Relaxed structures: CoAl3

In CoAl3, one Co atom in 8 was replaced by Mn, Zn or Au. All runs used one cell of 32 atoms, in which the atoms and the lattice relaxed.

Mn substituting for Co in CoAl3 (P4/mmm), 1 in 8, spin-polarized, relaxed in r2SCAN:
{"group": "I4/mmm", "cell": {"a": 7.73, "c": 14.93}, "sites": [["Al", "4d", 0, 0.5, 0.25], ["Al", "4e", 0, 0, 0.2508], ["Al", "8f", 0.25, 0.25, 0.25], ["Al", "16n", 0, 0.2484, 0.3998], ["Al", "16n", 0, 0.2563, 0.1068], ["Co", "2b", 0, 0, 0.5], ["Co", "4c", 0, 0.5, 0], ["Co", "8h", 0.2461, 0.2461, 0], ["Mn", "2a", 0, 0, 0]]}

Mn substituting for Co in CoAl3 (P4/mmm), 1 in 8, spin-polarized, relaxed in PBEsol:
{"group": "I4/mmm", "cell": {"a": 7.728, "c": 14.971}, "sites": [["Al", "4d", 0, 0.5, 0.25], ["Al", "4e", 0, 0, 0.2508], ["Al", "8f", 0.25, 0.25, 0.25], ["Al", "16n", 0, 0.2491, 0.4], ["Al", "16n", 0, 0.2533, 0.1044], ["Co", "2b", 0, 0, 0.5], ["Co", "4c", 0, 0.5, 0], ["Co", "8h", 0.2473, 0.2473, 0], ["Mn", "2a", 0, 0, 0]]}

Mn substituting for Co in CoAl3 (P4/mmm), 1 in 8, spin-polarized, relaxed in r2SCAN+rVV10:
{"group": "I4/mmm", "cell": {"a": 7.717, "c": 14.899}, "sites": [["Al", "4d", 0, 0.5, 0.25], ["Al", "4e", 0, 0, 0.2507], ["Al", "8f", 0.25, 0.25, 0.25], ["Al", "16n", 0, 0.2484, 0.3996], ["Al", "16n", 0, 0.2563, 0.1068], ["Co", "2b", 0, 0, 0.5], ["Co", "4c", 0, 0.5, 0], ["Co", "8h", 0.2461, 0.2461, 0], ["Mn", "2a", 0, 0, 0]]}

Zn substituting for Co in CoAl3 (P4/mmm), 1 in 8, relaxed in r2SCAN:
{"group": "I4/mmm", "cell": {"a": 7.741, "c": 14.891}, "sites": [["Al", "4d", 0, 0.5, 0.25], ["Al", "4e", 0, 0, 0.2513], ["Al", "8f", 0.25, 0.25, 0.25], ["Al", "16n", 0, 0.2477, 0.3992], ["Al", "16n", 0, 0.2589, 0.108], ["Co", "2b", 0, 0, 0.5], ["Co", "4c", 0, 0.5, 0], ["Co", "8h", 0.2459, 0.2459, 0], ["Zn", "2a", 0, 0, 0]]}

Zn substituting for Co in CoAl3 (P4/mmm), 1 in 8, relaxed in PBEsol:
{"group": "I4/mmm", "cell": {"a": 7.753, "c": 14.945}, "sites": [["Al", "4d", 0, 0.5, 0.25], ["Al", "4e", 0, 0, 0.2512], ["Al", "8f", 0.25, 0.25, 0.25], ["Al", "16n", 0, 0.2475, 0.4003], ["Al", "16n", 0, 0.2591, 0.1075], ["Co", "2b", 0, 0, 0.5], ["Co", "4c", 0, 0.5, 0], ["Co", "8h", 0.2453, 0.2453, 0], ["Zn", "2a", 0, 0, 0]]}

Zn substituting for Co in CoAl3 (P4/mmm), 1 in 8, relaxed in r2SCAN+rVV10:
{"group": "I4/mmm", "cell": {"a": 7.73, "c": 14.86}, "sites": [["Al", "4d", 0, 0.5, 0.25], ["Al", "4e", 0, 0, 0.2514], ["Al", "8f", 0.25, 0.25, 0.25], ["Al", "16n", 0, 0.2477, 0.3991], ["Al", "16n", 0, 0.2588, 0.1081], ["Co", "2b", 0, 0, 0.5], ["Co", "4c", 0, 0.5, 0], ["Co", "8h", 0.2459, 0.2459, 0], ["Zn", "2a", 0, 0, 0]]}

Au substituting for Co in CoAl3 (P4/mmm), 1 in 8, relaxed in r2SCAN:
{"group": "I4/mmm", "cell": {"a": 7.764, "c": 14.916}, "sites": [["Al", "4d", 0, 0.5, 0.25], ["Al", "4e", 0, 0, 0.2531], ["Al", "8f", 0.25, 0.25, 0.25], ["Al", "16n", 0, 0.2477, 0.3992], ["Al", "16n", 0, 0.2625, 0.1094], ["Au", "2a", 0, 0, 0], ["Co", "2b", 0, 0, 0.5], ["Co", "4c", 0, 0.5, 0], ["Co", "8h", 0.2484, 0.2484, 0]]}

Au substituting for Co in CoAl3 (P4/mmm), 1 in 8, relaxed in PBEsol:
{"group": "I4/mmm", "cell": {"a": 7.779, "c": 14.955}, "sites": [["Al", "4d", 0, 0.5, 0.25], ["Al", "4e", 0, 0, 0.2531], ["Al", "8f", 0.25, 0.25, 0.25], ["Al", "16n", 0, 0.2475, 0.4003], ["Al", "16n", 0, 0.2627, 0.1087], ["Au", "2a", 0, 0, 0], ["Co", "2b", 0, 0, 0.5], ["Co", "4c", 0, 0.5, 0], ["Co", "8h", 0.2478, 0.2478, 0]]}

Au substituting for Co in CoAl3 (P4/mmm), 1 in 8, relaxed in r2SCAN+rVV10:
{"group": "I4/mmm", "cell": {"a": 7.75, "c": 14.893}, "sites": [["Al", "4d", 0, 0.5, 0.25], ["Al", "4e", 0, 0, 0.2531], ["Al", "8f", 0.25, 0.25, 0.25], ["Al", "16n", 0, 0.2477, 0.3991], ["Al", "16n", 0, 0.2623, 0.1095], ["Au", "2a", 0, 0, 0], ["Co", "2b", 0, 0, 0.5], ["Co", "4c", 0, 0.5, 0], ["Co", "8h", 0.2484, 0.2484, 0]]}
